Relaxed structures: CdCl2

In CdCl2, a fraction x of the Cl atoms was replaced by Br. Every composition used one cell of 9 atoms with 6 of these sites, and the atoms and the lattice relaxed.

CdBrCl (Cm), relaxed in PBE+D3(BJ):
{"group": "Cm", "cell": {"a": 6.802, "b": 11.765, "c": 6.576, "beta": 111.05}, "sites": [["Br", "2a", 0.2398, 0, 0.7387], ["Br", "4b", 0.257, 0.1676, 0.2567], ["Cd", "2a", 0.4952, 0.5, 0.0003], ["Cd", "4b", 0.0007, 0.3333, 0.9949], ["Cl", "2a", 0.2447, 0.5, 0.2301], ["Cl", "4b", 0.2524, 0.334, 0.7638]]}
